Trigonal Sn5Si2C7 from first principles

Sn5Si2C7 was modelled from Ge5Si2C7 (R3m; itself made from C by substitution) by replacing Ge by Sn.

How was it computed?
We optimised the atoms and lattice with plane-wave r2SCAN+rVV10 in VASP, keeping the symmetry.

Computing times, on virtual CPUs of a shared Intel Xeon server
Method | k-points | One run
r2SCAN+rVV10 (VASP) | 11×11×11 | 4.3 min on 16 CPUs
TM (VASP) | 11×11×11 | 49 min on 8 CPUs
One run is the wall time to compute the 14-atom cell from scratch, at fixed geometry with those k-points, plus any analysis of its bands, orbitals and charges, which differs between methods.

A machine-learned potential finds that this structure, once disturbed, distorts and gains at least 24 meV per atom. The formation energy's elemental references include diamond-cubic C. The density of states is a broadened average over interpolated bands, and can be 20% or more from the value at the Fermi level itself.

Where are the atoms?
Trigonal, R3m (No. 160, hexagonal axes), with a = 3.037 Å, c = 75.370 Å
C 3a (0, 0, 0.6705), 3a (0, 0, 0.6913), 3a (0, 0, 0.3649), 3a (0, 0, 0.8856), 3a (0, 0, 0.5587), 3a (0, 0, 0.2592), 3a (0, 0, 0.2792)
Si 3a (0, 0, 0.9954), 3a (0, 0, 0.5835)
Sn 3a (0, 0, 0.3950), 3a (0, 0, 0.1054), 3a (0, 0, 0.1453), 3a (0, 0, 0.8551), 3a (0, 0, 0.9610)

What does the calculation predict?
Property | r2SCAN+rVV10
Formation energy (eV/atom) | 0.752
Volume per atom (Å³) | 14.34
Density of states within 0.4 eV of E_F (states/eV per atom) | 0.23

It has no band gap in r2SCAN+rVV10, and the states at the Fermi level are mainly Sn p and C p.

What is known of its stability?
In r2SCAN+rVV10 it is unstable against its elements.